Relaxed structures: BaLa2HfO6

The outermost plane of La on both faces of a (001) film of BaLa2HfO6 was replaced by Sc, Y or Bi. The film has 20 atoms in its cell. They relaxed, at the in-plane lattice that an earlier step gave it.

A (001) film of BaLa2HfO6, about 9 Å thick (on the ordered crystal's own axes), relaxed in PBEsol (VASP):
20
Lattice="5.8517 0 0 0 6.3434 0 0 0 21.2441" pbc="T T F"
La 0.169 6.284 6.638
O 2.15 0.826 6.765
O 4.215 5 7.226
O 4.917 1.005 8.292
Hf 3.067 6.304 8.322
O 1.232 5.265 8.473
Ba 5.344 3.409 8.808
O 2.134 1.336 9.761
O 3.82 5.264 10.048
La 0.176 0.196 10.336
La 2.59 3.368 10.908
O 4.798 2.092 11.196
O 0.632 4.508 11.483
Ba 3.274 0.238 12.436
O 1.534 2.093 12.771
Hf 5.551 3.133 12.922
O 3.701 4.177 12.952
O 4.402 1.828 14.018
O 0.616 3.998 14.479
La 2.597 3.112 14.606

A (001) film of BaLa2HfO6, about 9 Å thick (on the ordered crystal's own axes), with Sc for the outermost La, relaxed in PBEsol (VASP):
20
Lattice="5.8517 0 0 0 6.3434 0 0 0 21.0133" pbc="T T F"
O 1.978 0.699 6.695
Sc 0.233 6.238 7.016
O 4.376 5.117 7.067
O 4.981 0.998 8.24
Hf 3.107 6.318 8.161
O 1.25 5.234 8.475
Ba 5.325 3.409 8.633
O 2.164 1.372 9.584
O 3.82 5.255 9.888
La 0.223 0.247 10.327
La 2.543 3.419 10.686
O 4.798 2.084 11.125
O 0.602 4.544 11.429
Ba 3.292 0.237 12.38
O 1.516 2.062 12.538
O 3.637 4.17 12.773
Hf 5.511 3.147 12.853
O 4.242 1.945 13.946
Sc 2.534 3.067 13.997
O 0.788 3.871 14.318

A (001) film of BaLa2HfO6, about 9 Å thick (on the ordered crystal's own axes), with Y for the outermost La, relaxed in PBEsol (VASP):
20
Lattice="5.8517 0 0 0 6.3434 0 0 0 21.0133" pbc="T T F"
O 2.113 0.793 6.659
Y 0.208 6.259 6.775
O 4.274 5.035 7.087
O 4.949 1.008 8.201
Hf 3.091 6.313 8.171
O 1.243 5.247 8.396
Ba 5.332 3.411 8.678
O 2.14 1.346 9.625
O 3.824 5.259 9.916
La 0.195 0.218 10.275
La 2.571 3.39 10.738
O 4.794 2.088 11.097
O 0.626 4.518 11.388
Ba 3.286 0.239 12.335
O 1.523 2.076 12.618
Hf 5.527 3.142 12.842
O 3.669 4.179 12.813
O 4.344 1.863 13.926
Y 2.558 3.087 14.238
O 0.653 3.964 14.354

A (001) film of BaLa2HfO6, about 9 Å thick (on the ordered crystal's own axes), with Bi for the outermost La, relaxed in PBEsol (VASP):
20
Lattice="5.8517 0 0 0 6.3434 0 0 0 21.0133" pbc="T T F"
Bi 0.209 6.326 6.625
O 1.988 1.124 6.977
O 4.13 5.042 7.099
O 4.937 0.969 8.185
O 1.197 5.231 8.248
Hf 3.051 6.298 8.232
Ba 5.33 3.399 8.527
O 2.157 1.185 9.842
O 3.778 5.194 9.905
La 0.143 0.121 10.249
La 2.623 3.293 10.764
O 4.84 2.022 11.108
O 0.609 4.357 11.171
Ba 3.288 0.227 12.486
O 1.569 2.06 12.765
Hf 5.566 3.126 12.781
O 3.681 4.141 12.828
O 4.487 1.87 13.914
O 0.778 4.295 14.037
Bi 2.557 3.154 14.389
